Crystal record: PbTiF6 (Fm-3m)

PbTiF6 was modelled from CaTiF6 (Fm-3m) by replacing Ca by Pb.

How was it computed?
We optimised the atoms and lattice with plane-wave HSE06 in our DFT code, keeping the symmetry. For comparison we relaxed it with r2SCAN (our DFT code) and r2SCAN+rVV10+SOC (our DFT code).

Computing times, on virtual CPUs of a shared AMD EPYC server
Method | k-points | One run
HSE06 (our DFT code) | 5×5×5 | 42 s on 2 CPUs
HSE06 (VASP) | 3×3×3 | not given
r2SCAN (our DFT code) | 5×5×5 | 17 s on 1 CPU
MVS (VASP) | 5×5×5 | not given
r2SCAN+rVV10+SOC (our DFT code) | 5×5×5 | 32 s on 1 CPU
HSEsol (our DFT code) | 3×3×3 | 35 s on 1 CPU
HSE06+BSE (VASP) | 4×4×4 | not given
One run is the wall time to compute the 8-atom cell from scratch, at fixed geometry with those k-points, plus any analysis of its bands, orbitals and charges, which differs between methods. Semilocal runs correct the energies, forces and stresses of HSE06 (VASP) and HSEsol (our DFT code) for a coarse k-mesh, and a single run's time leaves them out. The time of a method with +BSE in its name includes its semilocal bands and screening, but not the run whose gap it borrows.

Where are the atoms?
data_PbTiF6
_symmetry_space_group_name_H-M 'Fm-3m'
_symmetry_Int_Tables_number 225
_cell_length_a 8.668
_cell_length_b 8.668
_cell_length_c 8.668
_cell_angle_alpha 90
_cell_angle_beta 90
_cell_angle_gamma 90
loop_
_atom_site_label
_atom_site_fract_x
_atom_site_fract_y
_atom_site_fract_z
F1 0 0 0.2846
Pb1 0 0 0
Ti1 0 0 0.5

Ti has 6 F at 1.87 Å; Pb has 6 F at 2.47 Å.

What does the calculation predict?
Band gap (eV): HSE06 gives 5.60, r2SCAN gives 4.21, r2SCAN+rVV10+SOC gives 4.05
Formation energy (eV/atom): HSE06 gives −3.196, r2SCAN gives −3.270, r2SCAN+rVV10+SOC gives −3.214
Volume per atom (Å³): HSE06 gives 20.35, r2SCAN gives 20.21, r2SCAN+rVV10+SOC gives 19.98
Harmonic-mean electron mass (m_e): r2SCAN+rVV10+SOC gives 3.387
Harmonic-mean hole mass (m_e): r2SCAN gives 0.69, r2SCAN+rVV10+SOC gives 0.68

In HSE06 the gap is direct. mBJ in the program VASP has no result, as it failed a test of convergence. Excitons were added by the Bethe-Salpeter equation (HSE06+BSE, in VASP), on PBEsol bands moved rigidly to the gap of HSE06. In tests, such excitons' binding energies lay up to 35% above those of published calculations. The ions are held still. In a polar crystal their screening weakens the real binding, at times severalfold if it is well under 1 eV. The equation's k-mesh and limited bands can put its refractive index 5% off, or 10% near the absorption edge. HSE06's gap is often 1 to 3 eV too narrow in a wide-gap crystal, and about 1 eV in a thin film, which puts the excitons too low by as much, and an index up to 15% too high. In HSE06+BSE, the lowest direct exciton's binding energy is 2.32 eV, the lowest bright exciton's energy is 4.33 eV and the mean refractive index at 589 nm is 1.77. The binding energy counts from the smallest direct gap, and that exciton is dark or weak.

What is known of its stability?
At 0 K, HSE06 finds no imaginary vibration at the zone centre, though the hybrid HSE06 in the program VASP finds a vibration that is very soft or unstable.